Relaxed structures: TaW2Mo2N5

One point defect at a time was put into TaW2Mo2N5: N vacancy (next to 6 W); Mo vacancy. The perfect cell has 40 atoms. Its lattice was held, and the atoms relaxed.

A neutral N vacancy (next to 6 W) in TaW2Mo2N5 (P-6m2), 40-atom cell, relaxed in PBE:
{"group": "P-6m2", "cell": {"a": 5.781, "c": 14.384}, "sites": [["Mo", "2i", "2/3", "1/3", 0.2986], ["Mo", "6n", 0.1682, 0.3364, 0.2983], ["N", "2g", 0, 0, 0.1925], ["N", "2g", 0, 0, 0.3976], ["N", "3j", 0.004, 0.502, 0], ["N", "6n", 0.0009, 0.5004, 0.3996], ["N", "6n", 0.502, 0.0039, 0.1972], ["Ta", "1f", "2/3", "1/3", 0.5], ["Ta", "3k", 0.1669, 0.3338, 0.5], ["W", "2i", "2/3", "1/3", 0.0993], ["W", "6n", 0.1643, 0.3287, 0.0983]]}
